Relaxed structures: Ge2STe

Films of Ge2STe with (11-20) faces were cut to different thicknesses. Each has the bulk's composition, and bare surfaces. The in-plane lattice was held at the bulk's, and all atoms relaxed.

Ge2STe (R3m), relaxed in PBEsol (GPAW):
{"group": "R3m", "cell": {"a": 3.969, "c": 19.735}, "sites": [["Ge", "3a", 0, 0, 0.5084], ["Ge", "3a", 0, 0, 0.9907], ["S", "3a", 0, 0, 0.2622], ["Te", "3a", 0, 0, 0.7597]]}

The (11-20) surface of Ge2STe (R3m), 4.0 Å film, relaxed in PBEsol (GPAW):
8
Lattice="6.966 -0.0544 0 -2.211 6.5099 0 0 0 15.0082" pbc="T T F"
Te 3.393 4.814 6.386
Ge 1.135 6.455 6.686
Ge -1.016 3.121 6.77
S 1.018 1.671 6.88
S -0.087 4.926 8.128
Ge -2.122 6.376 8.238
Ge 2.24 3.2 8.323
Te 4.498 1.559 8.623

The (11-20) surface of Ge2STe (R3m), 6.0 Å film, relaxed in PBEsol (GPAW):
12
Lattice="6.966 -0.0544 0 -2.211 6.5099 0 0 0 17.0163" pbc="T T F"
Te 3.34 4.869 6.429
Ge -0.797 3.157 6.683
Ge 1.175 6.219 6.661
S 0.91 1.725 6.787
Ge 6.877 -0.017 8.508
Te 4.507 1.598 8.508
Ge 2.14 3.236 8.508
S -0.015 4.858 8.508
S 0.91 1.725 10.229
Ge -0.797 3.157 10.334
Ge 1.175 6.219 10.355
Te 3.34 4.869 10.587

The (11-20) surface of Ge2STe (R3m), 8.0 Å film, relaxed in PBEsol (GPAW):
16
Lattice="6.966 -0.0544 0 -2.211 6.5099 0 0 0 19.0245" pbc="T T F"
Te 3.391 4.83 6.344
S 0.994 1.668 6.723
Ge -0.892 3.208 6.728
Ge 1.078 6.315 6.713
Ge 2.208 3.185 8.244
Ge -2.168 6.429 8.188
S -0.075 4.892 8.349
Te 4.523 1.592 8.467
Te 3.418 4.847 10.558
S 1.03 1.638 10.676
Ge -1.063 3.174 10.837
Ge 1.102 6.44 10.78
Ge 2.183 3.06 12.312
S -0.112 4.923 12.301
Ge -1.997 6.463 12.296
Te 4.497 1.575 12.681
